Computed properties of SrAs2Se2S2 (P1)

This crystal was built from SrAs2S4 (P1) by replacing 50% of the S by Se in an ordered pattern.

Our DFT code relaxed the cell in r2SCAN, with our DFT code's soft PAW datasets, plane waves to 500 eV, Gaussian smearing of 0.02 eV. That geometry also served for G0W0@HSE06 (VASP). A copy was also relaxed with PBEsol (our DFT code).

Computing times, on virtual CPUs of a shared AMD EPYC server
Method | k-points | One run
r2SCAN (our DFT code) | 5×5×4 | 90 s on 1 CPU
PBEsol (our DFT code) | 5×5×4 | 52 s on 1 CPU
r2SCAN+D3(BJ)-ATM (our DFT code) | 5×5×4 | 1.9 min on 1 CPU
MS-PBEl (VASP) | 5×5×4 | not given
DD-RSH-CAM (VASP) | 3×3×3 | not given
HSE06 (our DFT code) | 3×3×3 | 59 s on 1 CPU
G0W0@HSE06 (VASP) | 2×2×2 | not given
evGW0@r2SCAN (VASP) | 2×2×2 | not given
One run is the wall time to compute the 7-atom cell from scratch, at fixed geometry with those k-points, plus any analysis of its bands, orbitals and charges, which differs between methods. One run of DD-RSH-CAM (VASP) leaves out the run for its permittivity.

The G0W0@HSE06 k-mesh misses a band edge, which was reached by a step of 0.11 eV along the r2SCAN bands. The formation energy's elemental references include the S8 molecule.

The crystal is triclinic (P1). Its primitive cell in fractional coordinates:
a, b, c = 5.714, 6.073, 6.246 Å; α, β, γ = 104.87°, 91.58°, 107.87°
Se 0.0126 0.9058 0.4881
Se 0.8058 0.4575 0.9269
S 0.3727 0.4878 0.3784
S 0.474 0.9438 0.0998
As 0.4369 0.8905 0.4345
As 0.7614 0.4633 0.2957
Sr 0.0051 0.034 0.0165

Method | Band gap (eV) | Formation energy (eV/atom) | Volume per atom (Å³) | Mean static permittivity
r2SCAN | 1.44 | −0.769 | 28.29 | 18.0
G0W0@HSE06 | 2.44 | n/a | n/a | n/a
PBEsol | 0.99 | −0.651 | 26.72 | n/a

In r2SCAN the gap is indirect; the valence edge is mainly Se p and S p. The self-consistent evGW0@r2SCAN in the program VASP gives a band gap of 2.38 eV.

At 0 K, r2SCAN finds no imaginary vibration at the zone centre, though the machine-learned potential PET-OMAD-S finds a vibration that is very soft or unstable. Its r2SCAN energy of mixing from SrAs2S4 and SrAs2Se4 in the P1 structure is −3 meV/atom.